Crystal record: Zn4VPN6 (Cm)

This crystal was modelled from Zn2PN3 (Cmc21) by replacing 50% of the P by As in an ordered pattern, then replacing As by V.

Our DFT code relaxed the cell in HSE06, with our DFT code's soft PAW datasets, plane waves to 420 eV, Gaussian smearing of 0.02 eV, and energies, forces and stresses corrected to twice the k-points along each axis by r2SCAN's change. A copy was also relaxed with r2SCAN (our DFT code) and the machine-learned potential MACE-MPA-0.

Computing times, on virtual CPUs of a shared AMD EPYC server
Method | k-points | One run
HSE06 (our DFT code) | 3×3×3 | 59 s on 1 CPU
r2SCAN (our DFT code) | 5×5×5 | 73 s on 1 CPU
TASK (VASP) | 5×5×5 | not given
mBJ (VASP) | 5×5×5 | not given
DD-r2SCANH (VASP) | 3×3×3 | not given
MACE-MPA-0 | n/a | under 1 s on 1 CPU
One run is the wall time to compute the 12-atom cell from scratch, at fixed geometry with those k-points, plus any analysis of its bands, orbitals and charges, which differs between methods. One run of DD-r2SCANH (VASP) leaves out the run for its permittivity. Semilocal runs correct the energies, forces and stresses of HSE06 (our DFT code) for a coarse k-mesh, and a single run's time leaves them out.

The formation energy's elemental references include orthorhombic P. The HSE06 k-mesh is coarse, which can put its gap about 0.05 eV off.

The crystal is monoclinic (Cm). Its primitive cell in POSCAR format:
Zn4VPN6
1.0
-0.014 2.7479 -4.6904
0.014 -2.7479 -4.6904
-5.1249 -0.0071 0
N V P Zn
6 1 1 4
Direct
0.6146 0.3854 0.8616
0.3604 0.6396 0.316
0.9679 0.3314 0.3991
0.0475 0.6642 0.8965
0.6686 0.0321 0.3991
0.3358 0.9525 0.8965
0.6568 0.3432 0.4935
0.3326 0.6674 0.9883
0.0053 0.328 0.9998
0.0068 0.6682 0.5042
0.672 0.9947 0.9998
0.3318 0.9932 0.5042

Property | Method and value
Band gap (eV) | HSE06 gives 2.54, r2SCAN gives 1.45
Formation energy (eV/atom) | HSE06 gives −0.483, r2SCAN gives −0.571, MACE-MPA-0 gives −0.427
Volume per atom (Å³) | HSE06 gives 11.01, r2SCAN gives 10.96, MACE-MPA-0 gives 11.42
Bulk modulus (GPa) | MACE-MPA-0 gives 145

In HSE06 the gap is indirect. The Bethe-Salpeter method HSE06+BSE in the program VASP has no result, as it failed a test of convergence.

At 0 K, HSE06 finds no imaginary vibration at the zone centre.